Computed properties of HfZr5Ga3O3 (Cm)

This crystal was built from Ti2GaN (R3m) by replacing N by O, then replacing Ti by Hf, then replacing 83.3% of the Hf by Zr in an ordered pattern.

The geometry is from r2SCAN (500 eV cutoff) under symmetry constraints. Values from PBEsol and the machine-learned potential MACE-MPA-0 follow a separate relaxation.

Computing times, on virtual CPUs of a shared AMD EPYC server
Method | k-points | One run
r2SCAN | 7×7×4 | 2.4 min on 1 CPU
PBEsol | 7×7×4 | 1.7 min on 1 CPU
MACE-MPA-0 | n/a | under 1 s on 1 CPU
One run is the wall time to compute the 12-atom cell from scratch, at fixed geometry with those k-points, plus any analysis of its bands, orbitals and charges, which differs between methods.

The density of states is a broadened average over interpolated bands, and can be 20% or more from the value at the Fermi level itself.

data_HfZr5Ga3O3
_symmetry_space_group_name_H-M 'Cm'
_symmetry_Int_Tables_number 8
_cell_length_a 5.451
_cell_length_b 9.447
_cell_length_c 7.58
_cell_angle_alpha 90
_cell_angle_beta 103.84
_cell_angle_gamma 90
loop_
_atom_site_label
_atom_site_fract_x
_atom_site_fract_y
_atom_site_fract_z
O1 0.3982 0 0.1729
O2 0.3872 0.3351 0.1729
Zr1 0.9947 0 0.98
Zr2 0.4911 0.1672 0.9748
Zr3 0.2901 0.1666 0.3693
Hf1 0.7884 0 0.3646
Ga1 0.0529 0.1627 0.6726
Ga2 0.5664 0 0.6734

At 0 K, r2SCAN finds no imaginary vibration at the zone centre, though MACE-MPA-0 finds a vibration that is very soft or unstable.

Property | Method and value
Formation energy (eV/atom) | r2SCAN gives −1.536, PBEsol gives −1.503, MACE-MPA-0 gives −1.432
Volume per atom (Å³) | r2SCAN gives 15.79, PBEsol gives 15.47, MACE-MPA-0 gives 16.32
Bulk modulus (GPa) | PBEsol gives 152
Density of states within 0.4 eV of E_F (states/eV per atom) | r2SCAN gives 0.65, PBEsol gives 0.60
Shear modulus (GPa) | PBEsol gives 51
Debye temperature from elasticity (K) | PBEsol gives 341

It has no band gap in r2SCAN, and the states at the Fermi level are mainly Zr d.